Relaxed structures: Ti3O5

In Ti3O5, one Ti atom in 12 (site 2 of 2) was replaced by V or Hf. All runs used one cell of 32 atoms, in which the atoms and the lattice relaxed.

V substituting for Ti (site 2 of 2) in Ti3O5 (C2/c), 1 in 12, spin-polarized, relaxed in r2SCAN:
32
Lattice="5.0611 -2.4926 0.0071 2.4088 2.5617 6.653 -2.718 -5.0481 6.6147" pbc="T T T"
O 1.539 -0.808 1.082
O 4.376 -1.552 1.668
O -0.369 -1.742 2.943
Ti 3.702 -2.509 3.326
O 2.76 -0.761 3.694
O 0.122 -4.228 4.338
O 5.204 -1.68 4.358
Ti -0.599 -2.479 4.793
Ti 4.469 0.087 4.773
O 3.044 -3.498 4.966
Ti 1.629 -5.04 5.192
Ti 1.666 0.091 5.191
O 0.874 -1.688 5.603
O 3.36 -5.828 6.193
O 3.349 -0.727 6.26
Ti 2.402 -2.511 6.649
Ti 2.355 -7.503 6.655
O 1.358 -4.225 7.004
O 1.434 0.835 7.047
O 3.912 -3.227 7.642
V 3.006 -5.019 8.042
Ti 3.128 0.025 8.076
O 1.72 -1.498 8.306
Ti 0.291 -5.009 8.491
Ti 5.377 -2.539 8.494
O -0.434 -3.32 8.942
O 4.619 -0.758 8.928
O 1.975 -4.189 9.618
Ti 0.997 -2.474 9.929
O 5.128 -3.242 10.33
O 0.369 -3.459 11.631
O 3.234 -4.243 12.217

V substituting for Ti (site 2 of 2) in Ti3O5 (C2/c), 1 in 12, spin-polarized, relaxed in PBEsol:
32
Lattice="5.0137 -2.4796 -0.0111 2.3417 2.5067 6.6351 -2.7033 -4.9952 6.6404" pbc="T T T"
O 1.506 -0.822 1.016
O 4.338 -1.572 1.68
O 2.172 -3.291 2.317
O -0.363 -1.706 2.938
Ti 3.677 -2.485 3.322
O 2.701 -0.771 3.703
O 0.138 -4.182 4.311
O 5.173 -1.672 4.34
Ti -0.626 -2.45 4.777
Ti 4.383 0.076 4.751
O 3.003 -3.434 4.976
Ti 1.615 -4.932 5.165
Ti 1.65 0.058 5.216
O 0.848 -1.675 5.617
O 3.325 -5.786 6.205
O 3.315 -0.777 6.248
Ti 2.336 -7.424 6.667
Ti 2.361 -2.528 6.666
O 1.3 -4.202 6.997
O 1.371 0.809 7.03
O 3.852 -3.285 7.652
V 2.911 -5.007 8.007
Ti 3.028 -0.049 8.072
O 1.658 -1.549 8.292
Ti 0.263 -4.993 8.512
Ti 5.307 -2.522 8.5
O -0.524 -3.281 8.93
O 1.941 -4.183 9.567
Ti 0.927 -2.513 9.924
O 5.028 -3.25 10.323
O 0.296 -3.423 11.619
O 3.168 -4.167 12.25

Hf substituting for Ti (site 2 of 2) in Ti3O5 (C2/c), 1 in 12, relaxed in r2SCAN:
32
Lattice="5.1045 -2.5316 -0.0137 2.3572 2.5107 6.6832 -2.728 -5.0457 6.7069" pbc="T T T"
O 1.464 -0.817 1.031
O 4.407 -1.596 1.643
O -0.398 -1.742 2.954
Ti 3.71 -2.514 3.324
O 2.741 -0.808 3.738
O 5.252 -1.697 4.311
O 0.177 -4.212 4.383
Ti -0.672 -2.445 4.79
Ti 4.44 0.025 4.824
O 3.077 -3.451 5.028
Ti 1.69 -4.936 5.239
Ti 1.658 0.121 5.212
O 0.837 -1.688 5.656
O 3.352 -5.859 6.284
O 3.321 -0.782 6.283
Ti 2.3 -2.53 6.638
Ti 7.389 -0.108 6.564
O 1.376 -4.273 7.116
O 1.337 0.777 7.102
O 3.881 -3.292 7.689
Ti 3.052 -0.104 8.142
Hf 3.159 -5.111 8.205
O 1.693 -1.599 8.373
Ti 0.254 -5.232 8.577
Ti 5.422 -2.601 8.572
O 4.566 -0.844 8.993
O -0.396 -3.431 9.077
O 2.007 -4.289 9.713
Ti 1.048 -2.48 10.041
O 5.108 -3.343 10.432
O 0.374 -3.484 11.715
O 3.206 -4.209 12.354

Hf substituting for Ti (site 2 of 2) in Ti3O5 (C2/c), 1 in 12, relaxed in PBEsol:
32
Lattice="5.0856 -2.5257 -0.0047 2.3578 2.5001 6.6655 -2.6959 -5.0132 6.6734" pbc="T T T"
O 1.485 -0.804 1.009
O 4.404 -1.591 1.651
O -0.355 -1.703 2.923
Ti 3.712 -2.532 3.339
O 2.734 -0.816 3.722
O 5.251 -1.685 4.319
O 0.197 -4.213 4.37
Ti -0.683 -2.445 4.745
Ti 4.421 0.025 4.81
O 3.065 -3.432 5.021
Ti 1.702 -4.942 5.228
Ti 1.649 0.062 5.192
O 0.843 -1.696 5.629
O 3.364 -5.849 6.268
O 3.317 -0.79 6.256
Ti 2.311 -2.497 6.64
Ti 2.31 2.441 6.591
O 1.401 -4.25 7.086
O 1.348 0.784 7.054
O 3.889 -3.243 7.666
Ti 3.045 -0.09 8.109
Hf 3.186 -5.06 8.18
O 1.676 -1.588 8.334
Ti 0.289 -5.19 8.544
Ti 5.431 -2.549 8.569
O -0.367 -3.421 9.035
O 4.567 -0.812 8.963
O 2.023 -4.252 9.675
Ti 1.068 -2.463 10.025
O 5.09 -3.332 10.401
O 0.357 -3.461 11.666
O 3.215 -4.207 12.326
